Relaxed structures: KO3Cl

Films of KO3Cl with (010) faces were cut to different thicknesses. Each has the bulk's composition, and bare surfaces. The in-plane lattice was held at the bulk's, and all atoms relaxed.

KO3Cl (P21/m), relaxed in r2SCAN (our DFT code):
{"group": "P2_1/m", "cell": {"a": 4.656, "b": 5.569, "c": 6.902, "beta": 107.92}, "sites": [["Cl", "2e", 0.0541, 0.75, 0.174], ["K", "2e", 0.3514, 0.75, 0.7104], ["O", "2e", 0.2819, 0.25, 0.8815], ["O", "4f", 0.1619, 0.535, 0.3051]]}

KO3Cl (P21/m), relaxed in PBE+D3 (CP2K):
{"group": "P2_1/m", "cell": {"a": 4.757, "b": 5.658, "c": 7.112, "beta": 108.66}, "sites": [["Cl", "2e", 0.0535, 0.75, 0.1776], ["K", "2e", 0.3569, 0.75, 0.7138], ["O", "2e", 0.2874, 0.25, 0.8829], ["O", "4f", 0.1627, 0.5311, 0.3089]]}

The (010) surface of KO3Cl (P21/m), 8.4 Å film, relaxed in PBE+D3 (CP2K):
15
Lattice="4.7562 0.0309 0 -2.3182 6.7224 0 0 0 21.0013" pbc="T T F"
O 2.893 4.349 6.499
Cl 2.645 5.439 7.534
K 2.295 2.003 7.82
O -0.783 6.144 7.794
O 2.281 4.733 8.867
O -0.03 2.145 9.264
O 3.017 0.9 10.501
Cl -0.252 1.253 10.501
K -0.041 4.915 10.501
O -0.03 2.145 11.737
O 2.281 4.733 12.134
K 2.295 2.003 13.181
O -0.783 6.144 13.207
Cl 2.645 5.439 13.468
O 2.893 4.349 14.503

The (010) surface of KO3Cl (P21/m), 11.2 Å film, relaxed in PBE+D3 (CP2K):
20
Lattice="4.7562 0.0309 0 -2.3182 6.7224 0 0 0 23.7998" pbc="T T F"
O 2.973 4.247 6.48
Cl 2.726 5.35 7.501
K 2.35 1.914 7.84
O -0.695 6.045 7.766
O 2.349 4.66 8.84
O 0.007 2.055 9.253
K 0.034 4.822 10.429
Cl -0.169 1.192 10.524
O 3.105 0.816 10.572
O 0.086 2.108 11.726
O 2.352 4.646 12.074
O -0.667 5.937 13.228
Cl 2.607 5.562 13.276
K 2.404 1.931 13.371
O 2.431 4.699 14.547
O 0.089 2.093 14.96
O 3.133 0.708 16.033
K 0.088 4.84 15.96
Cl -0.288 1.403 16.299
O -0.535 2.506 17.32

The (010) surface of KO3Cl (P21/m), 14.0 Å film, relaxed in r2SCAN (our DFT code):
25
Lattice="4.6554 0.0671 0 -2.2168 6.5362 0 0 0 26.5983" pbc="T T F"
O 2.993 4.208 6.627
Cl 2.68 5.282 7.591
K 2.287 1.949 7.927
O -0.706 5.937 7.9
O 2.273 4.611 8.873
O -0.014 2.045 9.323
Cl -0.2 1.187 10.534
K 0.005 4.739 10.479
O 3.01 0.887 10.566
O 0.046 2.061 11.713
O 2.308 4.648 12.101
K 2.333 1.997 13.299
Cl 2.514 5.512 13.299
O -0.704 5.842 13.299
O 2.308 4.648 14.497
O 0.046 2.061 14.885
O 3.01 0.887 16.032
Cl -0.2 1.187 16.064
K 0.005 4.739 16.12
O -0.014 2.045 17.275
O 2.273 4.611 17.725
K 2.287 1.949 18.671
O -0.706 5.937 18.698
Cl 2.68 5.282 19.007
O 2.993 4.208 19.971

The (010) surface of KO3Cl (P21/m), 14.0 Å film, relaxed in PBEsol (our DFT code):
25
Lattice="4.6441 -0.0049 0 -2.3146 6.6872 0 0 0 26.5983" pbc="T T F"
O 3.044 4.149 6.625
Cl 2.633 5.26 7.522
O -0.793 6.081 7.838
K 2.213 1.954 7.936
O 2.215 4.625 8.831
O -0.079 2.103 9.312
K -0.048 4.822 10.439
Cl -0.26 1.246 10.536
O 2.94 0.843 10.559
O -0.038 2.142 11.713
O 2.248 4.7 12.094
K 2.247 2.048 13.299
Cl 2.43 5.577 13.299
O -0.784 6.026 13.299
O 2.248 4.7 14.504
O -0.038 2.142 14.885
O 2.94 0.843 16.039
Cl -0.26 1.246 16.063
K -0.048 4.822 16.159
O -0.079 2.103 17.287
O 2.215 4.625 17.767
K 2.213 1.954 18.662
O -0.793 6.081 18.761
Cl 2.633 5.26 19.076
O 3.044 4.149 19.973

The (010) surface of KO3Cl (P21/m), 14.0 Å film, relaxed in PBE+D3 (CP2K):
25
Lattice="4.7562 0.0309 0 -2.3182 6.7224 0 0 0 26.5983" pbc="T T F"
O 2.923 4.308 6.459
Cl 2.677 5.404 7.488
K 2.31 1.966 7.804
O -0.745 6.099 7.756
O 2.302 4.705 8.823
O -0.032 2.104 9.218
K -0.008 4.876 10.431
O 3.064 0.867 10.533
Cl -0.209 1.236 10.483
O 0.051 2.146 11.69
O 2.336 4.716 12.06
K 2.366 2.003 13.299
Cl 2.545 5.603 13.299
O -0.734 6.001 13.299
O 2.336 4.716 14.538
O 0.051 2.146 14.908
O 3.064 0.867 16.065
Cl -0.209 1.236 16.115
K -0.008 4.876 16.167
O -0.032 2.104 17.38
O 2.302 4.705 17.775
K 2.31 1.966 18.794
O -0.745 6.099 18.843
Cl 2.677 5.404 19.11
O 2.923 4.308 20.14

The (010) surface of KO3Cl (P21/m), 16.8 Å film, relaxed in r2SCAN (our DFT code):
30
Lattice="4.6554 0.0671 0 -2.2168 6.5362 0 0 0 29.3968" pbc="T T F"
O 3.054 4.137 6.634
Cl 2.736 5.215 7.592
K 2.337 1.885 7.941
O -0.652 5.873 7.903
O 2.324 4.549 8.875
O 0.035 1.984 9.338
K 0.058 4.678 10.479
O 3.059 0.828 10.583
Cl -0.151 1.129 10.551
O 0.095 2.005 11.728
O 2.364 4.595 12.096
K 2.382 1.936 13.328
Cl 2.568 5.459 13.294
O -0.648 5.782 13.302
O 2.355 4.594 14.491
O 0.084 2.01 14.906
O 3.087 0.821 16.095
Cl -0.129 1.144 16.103
K 0.057 4.667 16.069
O 0.075 2.008 17.301
O 2.344 4.599 17.669
Cl 2.59 5.474 18.845
O -0.621 5.775 18.813
K 2.38 1.925 18.918
O 2.403 4.619 20.059
O 0.115 2.055 20.522
O 3.091 0.73 21.493
K 0.102 4.718 21.456
Cl -0.297 1.388 21.805
O -0.615 2.467 22.762

The (010) surface of KO3Cl (P21/m), 16.8 Å film, relaxed in PBEsol (our DFT code):
30
Lattice="4.6441 -0.0049 0 -2.3146 6.6872 0 0 0 29.3968" pbc="T T F"
O 3.178 4.038 6.62
Cl 2.752 5.158 7.5
O -0.681 5.988 7.82
K 2.32 1.859 7.949
O 2.323 4.536 8.811
O 0.029 2.014 9.334
K 0.058 4.726 10.416
O 3.041 0.747 10.565
Cl -0.16 1.154 10.555
O 0.052 2.045 11.737
O 2.355 4.618 12.057
K 2.33 1.948 13.342
Cl 2.513 5.488 13.268
O -0.698 5.927 13.308
O 2.298 4.606 14.464
O 0.031 2.076 14.933
O 3.028 0.755 16.089
Cl -0.183 1.194 16.128
K 0 4.734 16.055
O -0.025 2.064 17.34
O 2.278 4.637 17.66
Cl 2.489 5.529 18.842
O -0.711 5.935 18.832
K 2.272 1.956 18.981
O 2.3 4.668 20.063
O 0.007 2.146 20.585
K 0.009 4.823 21.448
O 3.01 0.694 21.577
Cl -0.422 1.525 21.897
O -0.849 2.644 22.776

The (010) surface of KO3Cl (P21/m), 16.8 Å film, relaxed in PBE+D3 (CP2K):
30
Lattice="4.7562 0.0309 0 -2.3182 6.7224 0 0 0 29.3968" pbc="T T F"
O 2.94 4.269 6.443
Cl 2.712 5.36 7.481
O -0.705 6.05 7.732
K 2.36 1.916 7.788
O 2.355 4.655 8.819
O 0.021 2.055 9.206
K 0.037 4.824 10.413
O 3.106 0.818 10.509
Cl -0.165 1.184 10.468
O 0.09 2.09 11.679
O 2.378 4.666 12.04
K 2.404 1.946 13.3
Cl 2.588 5.555 13.276
O -0.688 5.946 13.281
O 2.373 4.671 14.518
O 0.065 2.082 14.879
O 3.126 0.808 16.116
Cl -0.15 1.198 16.121
K 0.034 4.808 16.097
O 0.06 2.087 17.356
O 2.348 4.664 17.718
Cl 2.603 5.57 18.928
O -0.668 5.935 18.888
K 2.401 1.93 18.984
O 2.417 4.699 20.191
O 0.083 2.098 20.578
K 0.078 4.837 21.608
O 3.143 0.703 21.665
Cl -0.274 1.393 21.916
O -0.502 2.485 22.954
